Relaxed structures: Mn3Al2B2

Films of Mn3Al2B2 with (100) faces were cut to different thicknesses. Each has the bulk's composition, and bare surfaces. Indices refer to the conventional cell of the ordered crystal (Cmmm). The in-plane lattice was held at the bulk's, and all atoms relaxed.

Mn3Al2B2 (Cmmm), spin-polarized, relaxed in PBEsol:
{"group": "Cmmm", "cell": {"a": 2.855, "b": 17.113, "c": 2.815}, "sites": [["Al", "4j", 0, 0.4121, 0.5], ["B", "4j", 0, 0.2789, 0.5], ["Mn", "2a", 0, 0, 0], ["Mn", "4i", 0, 0.1833, 0]]}

Mn3Al2B2 (Cmmm), spin-polarized, relaxed in r2SCAN (doubtful):
{"group": "Cmmm", "cell": {"a": 2.954, "b": 17.424, "c": 2.973}, "sites": [["Al", "4j", 0, 0.4097, 0.5], ["B", "4j", 0, 0.2778, 0.5], ["Mn", "2a", 0, 0, 0], ["Mn", "4i", 0, 0.1838, 0]]}

The (100) surface of Mn3Al2B2 (Cmmm), 4.3 Å film, spin-polarized, relaxed in PBEsol:
21
Lattice="17.1141 0 0 0 2.8148 0 0 0 15.8565" pbc="T T F"
Mn 8.557 0 6.29
Mn 5.453 0 6.514
Mn 11.661 0 6.514
B 3.937 1.407 6.47
B 13.177 1.407 6.47
Al 1.586 1.407 6.569
Al 15.529 1.407 6.569
Mn 0 0 7.928
Mn 3.289 0 7.928
Mn 13.825 0 7.928
B 4.912 1.407 7.928
Al 7.135 1.407 7.928
Al 9.979 1.407 7.928
B 12.203 1.407 7.928
Mn 5.453 0 9.342
Mn 11.661 0 9.342
Al 1.586 1.407 9.287
Al 15.529 1.407 9.287
B 3.937 1.407 9.386
B 13.177 1.407 9.386
Mn 8.557 0 9.567

The (100) surface of Mn3Al2B2 (Cmmm), 4.3 Å film, spin-polarized, relaxed in r2SCAN (doubtful):
21
Lattice="18.0854 0 0 0 2.8097 0 0 0 15.8565" pbc="T T F"
Mn 5.419 0 6.347
Mn 12.667 0 6.347
Al 1.584 1.405 6.41
Al 16.502 1.405 6.41
Mn 9.043 0 6.517
B 3.844 1.405 6.461
B 14.241 1.405 6.461
Mn 0 0 7.928
Mn 3.171 0 7.928
Mn 14.914 0 7.928
B 4.818 1.405 7.928
Al 7.182 1.405 7.928
Al 10.903 1.405 7.928
B 13.268 1.405 7.928
Mn 9.043 0 9.339
Al 1.584 1.405 9.446
B 3.844 1.405 9.396
B 14.241 1.405 9.396
Al 16.502 1.405 9.446
Mn 5.419 0 9.51
Mn 12.667 0 9.51

The (100) surface of Mn3Al2B2 (Cmmm), 5.7 Å film, spin-polarized, relaxed in PBEsol:
28
Lattice="17.1141 0 0 0 2.8148 0 0 0 17.2847" pbc="T T F"
Al 1.822 1.407 6.242
Al 15.292 1.407 6.242
B 4.329 1.407 6.433
B 12.785 1.407 6.433
Mn 8.557 0 6.715
Mn 5.782 0 6.789
Mn 11.332 0 6.789
Mn 0 0 7.149
Mn 3.372 0 7.636
Mn 13.742 0 7.636
B 4.942 1.407 8.07
B 12.172 1.407 8.07
Al 7.195 1.407 8.4
Al 9.92 1.407 8.4
Al 1.362 1.407 8.884
Al 15.752 1.407 8.884
B 3.615 1.407 9.214
B 13.499 1.407 9.214
Mn 5.185 0 9.649
Mn 11.929 0 9.649
Mn 8.557 0 10.136
Mn 2.775 0 10.496
Mn 14.339 0 10.496
Mn 0 0 10.57
B 4.228 1.407 10.852
B 12.886 1.407 10.852
Al 6.735 1.407 11.043
Al 10.379 1.407 11.043

The (100) surface of Mn3Al2B2 (Cmmm), 5.7 Å film, spin-polarized, relaxed in r2SCAN (doubtful):
28
Lattice="18.0854 0 0 0 2.8097 0 0 0 17.2847" pbc="T T F"
Al 1.999 1.405 6.088
Al 16.086 1.405 6.088
B 4.547 1.405 6.419
B 13.538 1.405 6.419
Mn 6.074 0 6.665
Mn 12.012 0 6.665
Mn 9.043 0 6.835
Mn 0 0 7.135
Mn 3.59 0 7.618
Mn 14.495 0 7.618
B 5.184 1.405 8.056
B 12.901 1.405 8.056
Al 7.45 1.405 8.472
Al 10.636 1.405 8.472
Al 1.593 1.405 8.813
Al 16.492 1.405 8.813
B 3.858 1.405 9.228
B 14.227 1.405 9.228
Mn 5.453 0 9.667
Mn 12.633 0 9.667
Mn 9.043 0 10.15
Mn 0 0 10.45
Mn 2.969 0 10.619
Mn 15.116 0 10.619
B 4.495 1.405 10.865
B 13.59 1.405 10.865
Al 7.043 1.405 11.197
Al 11.042 1.405 11.197

The (100) surface of Mn3Al2B2 (Cmmm), 7.1 Å film, spin-polarized, relaxed in PBEsol:
35
Lattice="17.1141 0 0 0 2.8148 0 0 0 18.713" pbc="T T F"
Mn 8.557 0 6.388
B 3.856 1.407 6.447
B 13.258 1.407 6.447
Mn 5.373 0 6.5
Mn 11.741 0 6.5
Al 1.497 1.407 6.607
Al 15.618 1.407 6.607
Mn 0 0 7.817
Mn 3.147 0 7.852
Mn 13.967 0 7.852
B 4.768 1.407 7.921
Al 7.031 1.407 7.93
Al 10.084 1.407 7.93
B 12.347 1.407 7.921
Mn 5.352 0 9.356
Mn 8.557 0 9.356
Mn 11.762 0 9.356
Al 1.405 1.407 9.356
B 3.745 1.407 9.356
B 13.369 1.407 9.356
Al 15.709 1.407 9.356
B 4.768 1.407 10.792
Al 7.031 1.407 10.783
Al 10.084 1.407 10.783
B 12.347 1.407 10.792
Mn 0 0 10.896
Mn 3.147 0 10.861
Mn 13.967 0 10.861
Al 1.497 1.407 12.106
Al 15.618 1.407 12.106
Mn 5.373 0 12.213
Mn 11.741 0 12.213
Mn 8.557 0 12.325
B 3.856 1.407 12.266
B 13.258 1.407 12.266

The (100) surface of Mn3Al2B2 (Cmmm), 7.1 Å film, spin-polarized, relaxed in r2SCAN (doubtful):
35
Lattice="18.0854 0 0 0 2.8097 0 0 0 18.713" pbc="T T F"
Mn 5.552 0 6.274
Mn 12.533 0 6.274
Al 1.739 1.405 6.316
Al 16.346 1.405 6.316
B 3.957 1.405 6.429
B 14.129 1.405 6.429
Mn 9.043 0 6.518
Mn 0 0 7.643
Mn 3.292 0 7.891
Mn 14.794 0 7.891
B 4.933 1.405 7.872
Al 7.268 1.405 7.884
Al 10.817 1.405 7.884
B 13.153 1.405 7.872
Mn 5.585 0 9.356
Mn 9.043 0 9.356
Mn 12.501 0 9.356
Al 1.555 1.405 9.356
B 3.944 1.405 9.356
B 14.141 1.405 9.356
Al 16.53 1.405 9.356
Mn 3.292 0 10.822
Mn 14.794 0 10.822
B 4.933 1.405 10.841
Al 7.268 1.405 10.829
Al 10.817 1.405 10.829
B 13.153 1.405 10.841
Mn 0 0 11.07
Mn 9.043 0 12.195
B 3.957 1.405 12.284
B 14.129 1.405 12.284
Mn 5.552 0 12.439
Mn 12.533 0 12.439
Al 1.739 1.405 12.397
Al 16.346 1.405 12.397
